Relaxed structures: Fe3Ga

In Fe3Ga, one Fe atom in 24 was replaced by Mg, Si or Pb. All runs used one cell of 32 atoms, in which the atoms and the lattice relaxed.

Mg substituting for Fe in Fe3Ga (Pm-3m), 1 in 24, spin-polarized, relaxed in PBEsol:
{"group": "P4/mmm", "cell": {"a": 7.226, "c": 7.232}, "sites": [["Fe", "1b", 0, 0, 0.5], ["Fe", "1c", 0.5, 0.5, 0], ["Fe", "1d", 0.5, 0.5, 0.5], ["Fe", "2e", 0, 0.5, 0.5], ["Fe", "2f", 0, 0.5, 0], ["Fe", "8s", 0, 0.2574, 0.2535], ["Fe", "8t", 0.2524, 0.5, 0.2511], ["Ga", "4j", 0.2562, 0.2562, 0], ["Ga", "4k", 0.2503, 0.2503, 0.5], ["Mg", "1a", 0, 0, 0]]}

Mg substituting for Fe in Fe3Ga (Pm-3m), 1 in 24, spin-polarized, relaxed in r2SCAN:
{"group": "P4/mmm", "cell": {"a": 7.307, "c": 7.375}, "sites": [["Fe", "1b", 0, 0, 0.5], ["Fe", "1c", 0.5, 0.5, 0], ["Fe", "1d", 0.5, 0.5, 0.5], ["Fe", "2e", 0, 0.5, 0.5], ["Fe", "2f", 0, 0.5, 0], ["Fe", "8s", 0, 0.2558, 0.2537], ["Fe", "8t", 0.2519, 0.5, 0.2504], ["Ga", "4j", 0.2557, 0.2557, 0], ["Ga", "4k", 0.2504, 0.2504, 0.5], ["Mg", "1a", 0, 0, 0]]}

Mg substituting for Fe in Fe3Ga (Pm-3m), 1 in 24, spin-polarized, relaxed in HSE06 (doubtful):
{"group": "P4/mmm", "cell": {"a": 7.301, "c": 7.894}, "sites": [["Fe", "1b", 0, 0, 0.5], ["Fe", "1c", 0.5, 0.5, 0], ["Fe", "1d", 0.5, 0.5, 0.5], ["Fe", "2e", 0, 0.5, 0.5], ["Fe", "2f", 0, 0.5, 0], ["Fe", "8s", 0, 0.2565, 0.2514], ["Fe", "8t", 0.2537, 0.5, 0.2496], ["Ga", "4j", 0.2568, 0.2568, 0], ["Ga", "4k", 0.2507, 0.2507, 0.5], ["Mg", "1a", 0, 0, 0]]}

Si substituting for Fe in Fe3Ga (Pm-3m), 1 in 24, spin-polarized, relaxed in PBEsol:
{"group": "P4/mmm", "cell": {"a": 7.268, "c": 7.027}, "sites": [["Fe", "1b", 0, 0, 0.5], ["Fe", "1c", 0.5, 0.5, 0], ["Fe", "1d", 0.5, 0.5, 0.5], ["Fe", "2e", 0, 0.5, 0.5], ["Fe", "2f", 0, 0.5, 0], ["Fe", "8s", 0, 0.2477, 0.2438], ["Fe", "8t", 0.2487, 0.5, 0.253], ["Ga", "4j", 0.2575, 0.2575, 0], ["Ga", "4k", 0.247, 0.247, 0.5], ["Si", "1a", 0, 0, 0]]}

Si substituting for Fe in Fe3Ga (Pm-3m), 1 in 24, spin-polarized, relaxed in r2SCAN:
{"group": "P4/mmm", "cell": {"a": 7.352, "c": 7.186}, "sites": [["Fe", "1b", 0, 0, 0.5], ["Fe", "1c", 0.5, 0.5, 0], ["Fe", "1d", 0.5, 0.5, 0.5], ["Fe", "2e", 0, 0.5, 0.5], ["Fe", "2f", 0, 0.5, 0], ["Fe", "8s", 0, 0.2477, 0.2441], ["Fe", "8t", 0.2484, 0.5, 0.2522], ["Ga", "4j", 0.257, 0.257, 0], ["Ga", "4k", 0.2473, 0.2473, 0.5], ["Si", "1a", 0, 0, 0]]}

Si substituting for Fe in Fe3Ga (Pm-3m), 1 in 24, spin-polarized, relaxed in HSE06 (doubtful):
{"group": "P4/mmm", "cell": {"a": 7.71, "c": 6.96}, "sites": [["Fe", "1b", 0, 0, 0.5], ["Fe", "1c", 0.5, 0.5, 0], ["Fe", "1d", 0.5, 0.5, 0.5], ["Fe", "2e", 0, 0.5, 0.5], ["Fe", "2f", 0, 0.5, 0], ["Fe", "8s", 0, 0.247, 0.2458], ["Fe", "8t", 0.2471, 0.5, 0.2539], ["Ga", "4j", 0.2567, 0.2567, 0], ["Ga", "4k", 0.247, 0.247, 0.5], ["Si", "1a", 0, 0, 0]]}

Pb substituting for Fe in Fe3Ga (Pm-3m), 1 in 24, spin-polarized, relaxed in PBEsol:
{"group": "P4/mmm", "cell": {"a": 7.339, "c": 7.14}, "sites": [["Fe", "1b", 0, 0, 0.5], ["Fe", "1c", 0.5, 0.5, 0], ["Fe", "1d", 0.5, 0.5, 0.5], ["Fe", "2e", 0, 0.5, 0.5], ["Fe", "2f", 0, 0.5, 0], ["Fe", "8s", 0, 0.2647, 0.2555], ["Fe", "8t", 0.2533, 0.5, 0.2547], ["Ga", "4j", 0.2654, 0.2654, 0], ["Ga", "4k", 0.2497, 0.2497, 0.5], ["Pb", "1a", 0, 0, 0]]}

Pb substituting for Fe in Fe3Ga (Pm-3m), 1 in 24, spin-polarized, relaxed in r2SCAN:
{"group": "P4/mmm", "cell": {"a": 7.433, "c": 7.305}, "sites": [["Fe", "1b", 0, 0, 0.5], ["Fe", "1c", 0.5, 0.5, 0], ["Fe", "1d", 0.5, 0.5, 0.5], ["Fe", "2e", 0, 0.5, 0.5], ["Fe", "2f", 0, 0.5, 0], ["Fe", "8s", 0, 0.2618, 0.2567], ["Fe", "8t", 0.2526, 0.5, 0.2533], ["Ga", "4j", 0.2646, 0.2646, 0], ["Ga", "4k", 0.2507, 0.2507, 0.5], ["Pb", "1a", 0, 0, 0]]}

Pb substituting for Fe in Fe3Ga (Pm-3m), 1 in 24, spin-polarized, relaxed in HSE06 (doubtful):
{"group": "P4/mmm", "cell": {"a": 7.817, "c": 7.034}, "sites": [["Fe", "1b", 0, 0, 0.5], ["Fe", "1c", 0.5, 0.5, 0], ["Fe", "1d", 0.5, 0.5, 0.5], ["Fe", "2e", 0, 0.5, 0.5], ["Fe", "2f", 0, 0.5, 0], ["Fe", "8s", 0, 0.2655, 0.2548], ["Fe", "8t", 0.2526, 0.5, 0.2535], ["Ga", "4j", 0.2616, 0.2616, 0], ["Ga", "4k", 0.2485, 0.2485, 0.5], ["Pb", "1a", 0, 0, 0]]}
